Relaxed structures: Hf2PtS3Se3

Sheets with different numbers of (001) layers were taken from layered Hf2PtS3Se3, stacked as in the bulk. Indices refer to the conventional cell of the ordered crystal (Cm). Each sheet stands free in vacuum, and its atoms and in-plane lattice relaxed.

Hf2PtS3Se3 (Cm), relaxed in rVV10 (our DFT code):
{"group": "Cm", "cell": {"a": 18.585, "b": 3.721, "c": 5.953, "beta": 91.01}, "sites": [["Hf", "2a", 0.1622, 0.5, 0.9827], ["Hf", "2a", 0.3397, 0, 0.0078], ["Pt", "2a", 0.4991, 0.5, 0.9964], ["S", "2a", 0.0494, 0.5, 0.2189], ["S", "2a", 0.2826, 0.5, 0.7679], ["S", "2a", 0.45, 0, 0.7675], ["Se", "2a", 0.1043, 0, 0.7054], ["Se", "2a", 0.2172, 0, 0.2633], ["Se", "2a", 0.3955, 0.5, 0.29]]}

Hf2PtS3Se3 (Cm), relaxed in r2SCAN+D3(BJ) (our DFT code):
{"group": "Cm", "cell": {"a": 18.337, "b": 3.667, "c": 5.967, "beta": 91.14}, "sites": [["Hf", "2a", 0.1623, 0.5, 0.9828], ["Hf", "2a", 0.339, 0, 0.0087], ["Pt", "2a", 0.4994, 0.5, 0.9966], ["S", "2a", 0.0492, 0.5, 0.2147], ["S", "2a", 0.2823, 0.5, 0.7695], ["S", "2a", 0.4503, 0, 0.774], ["Se", "2a", 0.1033, 0, 0.7131], ["Se", "2a", 0.2175, 0, 0.2588], ["Se", "2a", 0.3969, 0.5, 0.2819]]}

Hf2PtS3Se3 (Cm), relaxed in r2SCAN+rVV10 (our DFT code):
{"group": "Cm", "cell": {"a": 18.332, "b": 3.668, "c": 5.979, "beta": 91.17}, "sites": [["Hf", "2a", 0.1622, 0.5, 0.9829], ["Hf", "2a", 0.339, 0, 0.0085], ["Pt", "2a", 0.4994, 0.5, 0.9966], ["S", "2a", 0.0492, 0.5, 0.2148], ["S", "2a", 0.2822, 0.5, 0.7696], ["S", "2a", 0.4503, 0, 0.7739], ["Se", "2a", 0.1033, 0, 0.7132], ["Se", "2a", 0.2175, 0, 0.2586], ["Se", "2a", 0.3969, 0.5, 0.2817]]}

A sheet of Hf2PtS3Se3 (Cm), 1 layer, relaxed in HSE06+D3 (VASP):
9
Lattice="9.3379 0.0083 0 -0.7161 3.578 0 0 0 16.48" pbc="T T F"
Se 1.894 0.379 6.557
S 8.114 1.624 6.918
S 4.728 2.807 6.87
Hf 2.564 2.374 8.163
Pt 8.617 3.585 8.227
Hf 6.065 1.214 8.298
S 0.495 1.96 9.526
Se 3.88 0.777 9.815
Se 6.752 3.212 9.909

A sheet of Hf2PtS3Se3 (Cm), 1 layer, relaxed in rVV10 (our DFT code):
9
Lattice="9.4873 0.0046 0 -0.729 3.6425 0 0 0 16.48" pbc="T T F"
Se 1.944 0.389 6.518
S 8.224 1.646 6.877
S 4.803 2.855 6.86
Hf 2.61 2.417 8.158
Pt 8.748 3.645 8.227
Hf 6.166 1.234 8.295
S 0.519 1.998 9.555
Se 3.94 0.789 9.842
Se 6.835 3.262 9.952

A sheet of Hf2PtS3Se3 (Cm), 1 layer, relaxed in r2SCAN+D3(BJ) (our DFT code):
9
Lattice="9.3841 0.008 0 -0.7198 3.5963 0 0 0 16.48" pbc="T T F"
Se 1.91 0.382 6.558
S 8.146 1.63 6.908
S 4.748 2.821 6.868
Hf 2.581 2.387 8.163
Pt 8.658 3.603 8.228
Hf 6.094 1.22 8.297
S 0.505 1.971 9.532
Se 3.902 0.781 9.818
Se 6.777 3.227 9.912

A sheet of Hf2PtS3Se3 (Cm), 1 layer, relaxed in r2SCAN+rVV10 (our DFT code):
9
Lattice="9.3682 0.0066 0 -0.7191 3.5928 0 0 0 16.48" pbc="T T F"
Se 1.907 0.382 6.557
S 8.134 1.628 6.905
S 4.74 2.817 6.867
Hf 2.575 2.384 8.163
Pt 8.642 3.598 8.228
Hf 6.085 1.218 8.297
S 0.502 1.969 9.536
Se 3.896 0.78 9.817
Se 6.764 3.222 9.913

A sheet of Hf2PtS3Se3 (Cm), 2 layers, relaxed in HSE06+D3 (VASP):
18
Lattice="9.3254 0.0062 0 -0.7159 3.5771 0 0 0 22.4332" pbc="T T F"
Se 1.894 0.379 6.462
S 8.106 1.622 6.826
S 4.729 2.807 6.785
Pt 9.324 0.006 8.137
Hf 2.561 2.373 8.07
Hf 6.067 1.214 8.213
S 0.496 1.959 9.435
Se 3.876 0.776 9.719
Se 6.747 3.21 9.827
Se 1.78 0.356 12.594
S 4.625 2.786 12.917
S 8 1.601 12.962
Hf 2.455 2.351 14.198
Hf 5.961 1.193 14.348
Pt 8.497 3.561 14.273
S 0.392 1.939 15.568
Se 3.764 0.753 15.851
Se 6.636 3.188 15.964

A sheet of Hf2PtS3Se3 (Cm), 2 layers, relaxed in rVV10 (our DFT code):
18
Lattice="9.4793 0.0016 0 -0.7296 3.6452 0 0 0 22.4332" pbc="T T F"
Se 1.946 0.389 6.501
S 8.223 1.646 6.859
S 4.809 2.858 6.859
Hf 2.607 2.417 8.145
Pt 8.743 3.646 8.215
Hf 6.181 1.237 8.287
S 0.517 1.999 9.544
Se 3.942 0.789 9.823
Se 6.831 3.263 9.957
Se 1.824 0.365 12.468
S 8.116 1.624 12.84
S 4.701 2.836 12.826
Hf 2.495 2.395 14.116
Pt 8.626 3.622 14.197
Hf 6.07 1.215 14.266
S 0.414 1.978 15.52
Se 3.822 0.765 15.792
Se 6.713 3.239 15.933

A sheet of Hf2PtS3Se3 (Cm), 2 layers, relaxed in r2SCAN+D3(BJ) (our DFT code):
18
Lattice="9.3665 0.0047 0 -0.7197 3.5958 0 0 0 22.4332" pbc="T T F"
Se 1.913 0.383 6.533
S 8.138 1.629 6.884
S 4.752 2.821 6.858
Hf 2.579 2.386 8.141
Pt 0 0 8.207
Hf 6.102 1.221 8.284
S 0.505 1.971 9.513
Se 3.901 0.781 9.791
Se 6.772 3.225 9.905
Se 1.786 0.357 12.519
S 4.639 2.798 12.843
S 8.028 1.607 12.882
Hf 2.463 2.363 14.125
Pt 8.527 3.577 14.207
Hf 5.986 1.198 14.275
S 0.398 1.95 15.507
Se 3.779 0.756 15.777
Se 6.649 3.201 15.898

A sheet of Hf2PtS3Se3 (Cm), 2 layers, relaxed in r2SCAN+rVV10 (our DFT code):
18
Lattice="9.3568 0.0036 0 -0.7194 3.5942 0 0 0 22.4332" pbc="T T F"
Se 1.911 0.382 6.527
S 8.129 1.627 6.874
S 4.747 2.819 6.853
Hf 2.575 2.384 8.137
Pt 9.355 0.003 8.201
Hf 6.097 1.22 8.28
S 0.502 1.97 9.51
Se 3.896 0.78 9.788
Se 6.763 3.223 9.904
Se 1.785 0.357 12.52
S 4.635 2.797 12.844
S 8.022 1.605 12.885
Hf 2.459 2.361 14.129
Pt 8.52 3.574 14.213
Hf 5.981 1.197 14.279
S 0.398 1.949 15.516
Se 3.775 0.756 15.781
Se 6.641 3.198 15.904
